Relaxed structures: GeNb2SiSb2

One point defect at a time was put into GeNb2SiSb2: Nb-on-Sb antisite; Ge interstitial. The perfect cell has 24 atoms. Its lattice was held, and the atoms relaxed.

GeNb2SiSb2 (P-4m2), relaxed in PBEsol:
{"group": "P-4m2", "cell": {"a": 3.661, "c": 8.177}, "sites": [["Ge", "1a", 0, 0, 0], ["Nb", "2g", 0, 0.5, 0.2425], ["Sb", "2g", 0, 0.5, 0.6147], ["Si", "1b", 0.5, 0.5, 0]]}

GeNb2SiSb2 (P-4m2), relaxed in r2SCAN+SOC:
{"group": "P-4m2", "cell": {"a": 3.691, "c": 8.232}, "sites": [["Ge", "1a", 0, 0, 0], ["Nb", "2g", 0, 0.5, 0.2422], ["Sb", "2g", 0, 0.5, 0.6147], ["Si", "1b", 0.5, 0.5, 0]]}

A neutral Nb-on-Sb antisite in GeNb2SiSb2 (P-4m2), 24-atom cell, relaxed in r2SCAN:
24
Lattice="0 7.3829 0 -7.3829 0 0 3.6915 3.6915 8.2285" pbc="T T T"
Ge -3.691 3.699 0.014
Si -5.526 5.537 0.008
Si -1.857 5.537 0.008
Ge -3.691 7.375 0.014
Nb -3.691 1.846 2.001
Nb 0 1.846 1.966
Nb -3.691 5.537 2.02
Nb 0 5.537 1.999
Sb -5.577 3.652 3.208
Sb -1.805 3.652 3.208
Sb -5.577 7.422 3.208
Sb -1.805 7.422 3.208
Nb 0 9.229 4.933
Sb 0 5.537 5.04
Sb -3.691 9.229 5.039
Sb -3.691 5.537 5.065
Nb -1.827 3.673 6.231
Nb 1.827 3.673 6.231
Nb -1.827 7.402 6.231
Nb 1.827 7.402 6.231
Si -1.82 5.537 8.221
Si 1.82 5.537 8.221
Ge -3.691 7.411 8.219
Ge -3.691 11.046 8.219

A neutral Nb-on-Sb antisite in GeNb2SiSb2 (P-4m2), 24-atom cell, relaxed in PBEsol:
24
Lattice="0 7.3216 0 -7.3216 0 0 3.6608 3.6608 8.1773" pbc="T T T"
Ge -3.661 3.668 0.018
Si -5.48 5.491 0.01
Si -1.842 5.491 0.01
Ge -3.661 7.314 0.018
Nb 0 1.83 1.95
Nb -3.661 1.83 1.991
Nb -3.661 5.491 2.018
Nb 0 5.491 1.989
Sb -5.531 3.623 3.189
Sb -1.791 3.623 3.189
Sb -5.531 7.36 3.189
Sb -1.791 7.36 3.189
Nb 0 9.152 4.895
Sb -3.661 5.491 5.046
Sb 0 5.491 5.009
Sb -3.661 9.152 5.009
Nb -1.805 3.637 6.189
Nb 1.805 3.637 6.189
Nb -1.805 7.346 6.189
Nb 1.805 7.346 6.189
Si -1.806 5.491 8.165
Si 1.806 5.491 8.165
Ge -3.661 7.349 8.162
Ge -3.661 10.955 8.162

A neutral Nb-on-Sb antisite in GeNb2SiSb2 (P-4m2), 24-atom cell, relaxed in r2SCAN+SOC:
24
Lattice="0 7.3828 0 -7.3828 0 0 3.6914 3.6914 8.2316" pbc="T T T"
Ge -3.691 3.699 0.015
Si -5.525 5.537 0.008
Si -1.858 5.537 0.008
Ge -3.691 7.375 0.015
Nb -3.691 1.846 2.002
Nb 0 1.846 1.965
Nb -3.691 5.537 2.02
Nb 0 5.537 1.999
Sb -5.578 3.652 3.209
Sb -1.805 3.652 3.209
Sb -5.578 7.422 3.209
Sb -1.805 7.422 3.209
Nb 0 9.229 4.935
Sb 0 5.537 5.042
Sb -3.691 9.229 5.042
Sb -3.691 5.537 5.068
Nb -1.826 3.672 6.234
Nb 1.826 3.672 6.234
Nb -1.826 7.402 6.234
Nb 1.826 7.402 6.234
Si -1.82 5.537 8.224
Si 1.82 5.537 8.224
Ge -3.691 7.411 8.222
Ge -3.691 11.046 8.222

A neutral Ge interstitial in GeNb2SiSb2 (P-4m2), 24-atom cell, relaxed in r2SCAN:
25
Lattice="0 7.3829 0 -7.3829 0 0 3.6915 3.6915 8.2285" pbc="T T T"
Ge -3.544 3.704 0.013
Si -5.388 5.51 0.029
Si -1.753 5.51 0.02
Ge -3.544 7.316 0.013
Ge -5.243 1.819 0.17
Si -1.9 1.819 0.152
Ge -7.278 3.88 0.166
Ge -7.278 7.14 0.166
Nb -3.57 5.51 1.944
Nb 0.09 1.819 1.988
Nb -3.535 1.819 2.129
Nb 0.123 5.51 2.152
Sb -5.436 3.635 3.197
Sb -1.7 3.645 3.218
Sb -5.436 7.385 3.197
Sb -1.7 7.375 3.218
Sb -3.574 5.51 4.729
Sb -3.576 9.201 5.139
Sb 0.116 5.51 5.164
Sb 0.119 9.201 5.165
Nb -1.794 3.7 6.31
Nb 2.032 3.72 6.312
Nb -1.794 7.32 6.31
Nb 2.032 7.3 6.312
Si -3.594 5.51 7.211

A neutral Ge interstitial in GeNb2SiSb2 (P-4m2), 24-atom cell, relaxed in PBEsol:
25
Lattice="0 7.3216 0 -7.3216 0 0 3.6608 3.6608 8.1773" pbc="T T T"
Ge -3.516 3.672 0.005
Si -5.343 5.464 0.023
Si -1.739 5.464 0.013
Ge -3.516 7.256 0.005
Ge -5.206 1.803 0.189
Si -1.877 1.803 0.163
Ge -7.218 3.838 0.18
Ge -7.218 7.09 0.18
Nb -3.54 5.464 1.932
Nb 0.088 1.803 1.993
Nb -3.501 1.803 2.122
Nb 0.123 5.464 2.147
Sb -5.392 3.601 3.178
Sb -1.684 3.615 3.202
Sb -5.392 7.327 3.178
Sb -1.684 7.313 3.202
Sb -3.547 5.464 4.676
Sb 0.116 5.464 5.13
Sb -3.545 9.125 5.102
Sb 0.117 9.125 5.142
Nb -1.789 3.678 6.266
Nb 2.022 3.693 6.265
Nb 2.022 7.235 6.265
Nb -1.789 7.251 6.266
Si -3.561 5.464 7.137

A neutral Ge interstitial in GeNb2SiSb2 (P-4m2), 24-atom cell, relaxed in r2SCAN+SOC:
25
Lattice="0 7.3828 0 -7.3828 0 0 3.6914 3.6914 8.2316" pbc="T T T"
Ge -3.544 3.704 0.014
Si -5.387 5.51 0.029
Si -1.753 5.51 0.02
Ge -3.544 7.316 0.014
Ge -5.243 1.819 0.169
Si -1.901 1.819 0.152
Ge -7.278 3.88 0.165
Ge -7.278 7.14 0.165
Nb -3.57 5.51 1.946
Nb 0.09 1.819 1.988
Nb -3.534 1.819 2.13
Nb 0.124 5.51 2.153
Sb -5.436 3.635 3.197
Sb -1.7 3.645 3.218
Sb -5.436 7.385 3.197
Sb -1.7 7.375 3.218
Sb -3.574 5.51 4.732
Sb -3.576 9.201 5.142
Sb 0.116 5.51 5.166
Sb 0.119 9.201 5.168
Nb -1.794 3.7 6.312
Nb 2.032 3.72 6.315
Nb -1.794 7.32 6.312
Nb 2.032 7.3 6.315
Si -3.595 5.51 7.215
